Relaxed structures: K2Li3I5

In K2Li3I5, a fraction x of the K atoms was replaced by Tl. Every composition used one cell of 10 atoms with 2 of these sites, and the atoms and the lattice relaxed.

K2Li3I5 (C2/m), relaxed in LDA (SIESTA) (doubtful: this method may have relaxed the cell to another structure than the given one):
{"group": "C2/m", "cell": {"a": 15.373, "b": 4.367, "c": 11.012, "beta": 123.97}, "sites": [["I", "2d", 0, 0.5, 0.5], ["I", "4i", 0.0886, 0.5, 0.9206], ["I", "4i", 0.1864, 0, 0.3084], ["K", "4i", 0.1719, 0, 0.7642], ["Li", "2a", 0, 0, 0], ["Li", "4i", 0.1069, 0.5, 0.3644]]}

KTlLi3I5 (Cm), relaxed in PBEsol (our DFT code):
{"group": "Cm", "cell": {"a": 15.246, "b": 4.492, "c": 10.916, "beta": 118.28}, "sites": [["I", "2a", 0.1059, 0.5, 0.9363], ["I", "2a", 0.1647, 0, 0.2987], ["I", "2a", 0.3375, 0.5, 0.7038], ["I", "2a", 0.3929, 0, 0.0674], ["I", "2a", 0.4991, 0, 0.4993], ["K", "2a", 0.1747, 0, 0.7441], ["Li", "2a", 0.002, 0, 0.0013], ["Li", "2a", 0.0686, 0.5, 0.3097], ["Li", "2a", 0.4309, 0, 0.6894], ["Tl", "2a", 0.3237, 0.5, 0.25]]}

KTlLi3I5 (Cm), relaxed in r2SCAN (our DFT code):
{"group": "Cm", "cell": {"a": 15.52, "b": 4.564, "c": 11.097, "beta": 117.77}, "sites": [["I", "2a", 0.1077, 0.5, 0.9324], ["I", "2a", 0.1598, 0, 0.2967], ["I", "2a", 0.3402, 0.5, 0.7021], ["I", "2a", 0.3936, 0, 0.0656], ["I", "2a", 0.4989, 0, 0.4984], ["K", "2a", 0.3227, 0.5, 0.2565], ["Li", "2a", 0.0663, 0.5, 0.3084], ["Li", "2a", 0.4353, 0, 0.6928], ["Li", "2a", 0.4976, 0.5, 0.9993], ["Tl", "2a", 0.1778, 0, 0.7478]]}

Tl2Li3I5 (C2/m), relaxed in PBEsol (our DFT code) (doubtful: two programs disagree under PBEsol):
{"group": "C2/m", "cell": {"a": 15.167, "b": 4.471, "c": 10.92, "beta": 118.61}, "sites": [["I", "2d", 0, 0.5, 0.5], ["I", "4i", 0.1068, 0.5, 0.9343], ["I", "4i", 0.1656, 0, 0.2966], ["Li", "2a", 0, 0, 0], ["Li", "4i", 0.0709, 0.5, 0.3128], ["Tl", "4i", 0.1741, 0, 0.7489]]}

Tl2Li3I5 (C2/m), relaxed in r2SCAN (our DFT code) (doubtful: two programs disagree under PBEsol):
{"group": "C2/m", "cell": {"a": 15.491, "b": 4.554, "c": 11.1, "beta": 117.91}, "sites": [["I", "2d", 0, 0.5, 0.5], ["I", "4i", 0.1074, 0.5, 0.9336], ["I", "4i", 0.1601, 0, 0.2967], ["Li", "2a", 0, 0, 0], ["Li", "4i", 0.0662, 0.5, 0.3089], ["Tl", "4i", 0.1769, 0, 0.7466]]}

Tl2Li3I5 (C2/m), relaxed in LDA (SIESTA) (doubtful: this method may have relaxed the cell to another structure than the given one):
{"group": "C2/m", "cell": {"a": 15.412, "b": 4.335, "c": 11.012, "beta": 124.3}, "sites": [["I", "2d", 0, 0.5, 0.5], ["I", "4i", 0.0864, 0.5, 0.918], ["I", "4i", 0.1878, 0, 0.307], ["Li", "2a", 0, 0, 0], ["Li", "4i", 0.1132, 0.5, 0.3747], ["Tl", "4i", 0.1716, 0, 0.7681]]}
